Relaxed structures: MgZn2S3

One point defect at a time was put into MgZn2S3: S vacancy (next to 4 Zn); S vacancy (next to 1 Mg and 3 Zn). The perfect cell has 24 atoms. Its lattice was held, and the atoms relaxed.

A neutral S vacancy (next to 4 Zn) in MgZn2S3 (R3m), 24-atom cell, relaxed in PBEsol (VASP):
23
Lattice="7.7017 0 0 3.8508 -6.6698 0 -3.8508 2.2233 -9.4837" pbc="T T T"
Zn 1.984 -1.213 -9.459
Zn -3.739 2.214 -9.459
S 2.139 -3.464 -8.848
S 5.803 -3.393 -8.847
S 0.059 -0.003 -8.847
S 3.899 -0.034 -8.719
Mg 5.702 -3.261 -6.374
Mg -0.106 0.019 -6.374
Mg 1.989 -3.377 -6.316
Mg 3.821 0.012 -6.268
S 0.011 -2.235 -5.52
S 1.833 1.159 -5.479
S 3.831 -2.168 -5.268
S -1.988 1.093 -5.268
Zn 5.233 -5.25 -3.279
Zn 7.795 -2.283 -3.187
Zn 9.376 -5.806 -2.869
Zn 3.935 -1.89 -2.869
S 1.979 -3.372 -2.377
S 5.817 -3.278 -2.33
S -0.034 -0.073 -2.33
Zn 4.079 -0.137 -0.629
Zn 1.969 -3.366 -0.06

A neutral S vacancy (next to 1 Mg and 3 Zn) in MgZn2S3 (R3m), 24-atom cell, relaxed in PBEsol (VASP):
23
Lattice="7.7017 0 0 3.8508 -6.6698 0 -3.8508 2.2233 -9.4837" pbc="T T T"
Zn 5.433 -0.693 -9.366
Zn 3.953 1.877 -9.381
S 5.878 -3.298 -8.791
S 1.955 -3.383 -8.72
S -0.044 0.046 -8.716
Mg 3.986 0.069 -6.603
Mg 5.761 -3.353 -6.359
Mg 1.947 -3.295 -6.255
Mg 0.039 0.007 -6.253
S 3.881 -2.114 -5.49
S 2.041 1.072 -5.49
S -0.027 -2.234 -5.41
S -1.892 1.139 -5.386
Zn 5.781 -5.621 -3.152
Zn 3.79 -2.183 -3.148
Zn 7.695 -2.222 -3.1
Zn 9.637 -5.535 -3.031
S 5.712 -3.366 -2.414
S 1.889 -3.292 -2.264
S 0.007 -0.033 -2.284
S 3.858 0.009 -2.337
Zn 5.277 -3.615 -0.198
Zn 7.819 -6.614 -0.008
